Relaxed structures: CsLiS

Films of CsLiS with (11-20) faces were cut to different thicknesses. Each has the bulk's composition, and bare surfaces. Indices refer to the conventional cell of the ordered crystal (P63/mmc). The in-plane lattice was held at the bulk's, and all atoms relaxed.

CsLiS (P63/mmc), relaxed in r2SCAN (VASP):
{"group": "P6_3/mmc", "cell": {"a": 4.269, "c": 10.579}, "sites": [["Cs", "2a", 0, 0, 0], ["Li", "2d", "1/3", "2/3", 0.75], ["S", "2c", "1/3", "2/3", 0.25]]}

The (11-20) surface of CsLiS (P63/mmc), 4.3 Å film, relaxed in r2SCAN (VASP):
12
Lattice="10.5787 0 0 0 7.3947 0 0 0 15.1288" pbc="T T F"
Cs 0 3.697 6.093
Cs 5.289 3.697 6.093
S 7.934 1.55 6.736
S 2.645 5.845 6.736
Li 2.645 0.62 6.814
Li 7.934 6.775 6.814
Li 7.934 3.078 8.315
Li 2.645 4.317 8.315
S 2.645 2.147 8.393
S 7.934 5.247 8.393
Cs 0 0 9.036
Cs 5.289 0 9.036

The (11-20) surface of CsLiS (P63/mmc), 4.3 Å film, relaxed in PBEsol (GPAW):
12
Lattice="10.3053 0 0 0 7.37 0 0 0 15.1288" pbc="T T F"
Cs 0 3.685 6.173
Cs 5.153 3.685 6.173
Li 2.576 0.645 6.72
Li 7.729 6.725 6.72
S 7.729 1.536 6.792
S 2.576 5.834 6.792
S 2.576 2.149 8.337
S 7.729 5.221 8.337
Li 7.729 3.04 8.409
Li 2.576 4.33 8.409
Cs 0 0 8.956
Cs 5.153 0 8.956

The (11-20) surface of CsLiS (P63/mmc), 6.4 Å film, relaxed in r2SCAN (VASP):
18
Lattice="10.5787 0 0 0 7.3947 0 0 0 17.2576" pbc="T T F"
Cs 0 3.697 6.118
Cs 5.289 3.697 6.118
S 7.934 1.43 6.549
S 2.645 5.965 6.549
Li 2.645 0.738 7.006
Li 7.934 6.656 7.006
Cs 0 0 8.629
Cs 5.289 0 8.629
S 2.645 2.398 8.629
Li 7.934 2.536 8.629
Li 2.645 4.859 8.629
S 7.934 4.996 8.629
Li 2.645 0.738 10.251
Li 7.934 6.656 10.251
S 7.934 1.43 10.708
S 2.645 5.965 10.708
Cs 0 3.697 11.14
Cs 5.289 3.697 11.14

The (11-20) surface of CsLiS (P63/mmc), 6.4 Å film, relaxed in PBEsol (GPAW):
18
Lattice="10.3053 0 0 0 7.37 0 0 0 17.2576" pbc="T T F"
Cs 0 3.685 6.165
Cs 5.153 3.685 6.165
S 7.729 1.453 6.542
S 2.576 5.917 6.542
Li 2.576 0.732 6.957
Li 7.729 6.638 6.957
Cs 0 0 8.629
Cs 5.153 0 8.629
S 2.576 2.377 8.629
Li 7.729 2.541 8.629
Li 2.576 4.829 8.629
S 7.729 4.993 8.629
Li 2.576 0.732 10.3
Li 7.729 6.638 10.3
S 7.729 1.453 10.715
S 2.576 5.917 10.715
Cs 0 3.685 11.092
Cs 5.153 3.685 11.092

The (11-20) surface of CsLiS (P63/mmc), 8.5 Å film, relaxed in r2SCAN (VASP):
24
Lattice="10.5787 0 0 0 7.3947 0 0 0 19.3864" pbc="T T F"
Cs 0 3.697 6.084
Cs 5.289 3.697 6.084
S 7.934 1.436 6.627
S 2.645 5.959 6.627
Li 2.645 0.747 6.97
Li 7.934 6.648 6.97
S 2.645 2.411 8.527
S 7.934 4.984 8.527
Cs 0 0 8.727
Cs 5.289 0 8.727
Li 7.934 2.555 8.655
Li 2.645 4.84 8.655
Li 2.645 1.142 10.731
Cs 0 3.697 10.659
Cs 5.289 3.697 10.659
Li 7.934 6.252 10.731
S 7.934 1.287 10.86
S 2.645 6.108 10.86
Li 7.934 2.95 12.416
Li 2.645 4.444 12.416
S 2.645 2.261 12.759
S 7.934 5.133 12.759
Cs 0 0 13.302
Cs 5.289 0 13.302

The (11-20) surface of CsLiS (P63/mmc), 8.5 Å film, relaxed in PBEsol (GPAW):
24
Lattice="10.3053 0 0 0 7.37 0 0 0 19.3864" pbc="T T F"
Cs 0 3.685 6.153
Cs 5.153 3.685 6.153
S 7.729 1.45 6.645
S 2.576 5.92 6.645
Li 2.576 0.75 6.924
Li 7.729 6.62 6.924
S 2.576 2.404 8.515
S 7.729 4.966 8.515
Cs 0 0 8.723
Cs 5.153 0 8.723
Li 7.729 2.541 8.692
Li 2.576 4.829 8.692
Li 2.576 1.144 10.695
Cs 0 3.685 10.664
Cs 5.153 3.685 10.664
Li 7.729 6.226 10.695
S 7.729 1.281 10.872
S 2.576 6.089 10.872
Li 7.729 2.935 12.463
Li 2.576 4.435 12.463
S 2.576 2.235 12.741
S 7.729 5.135 12.741
Cs 0 0 13.234
Cs 5.153 0 13.234
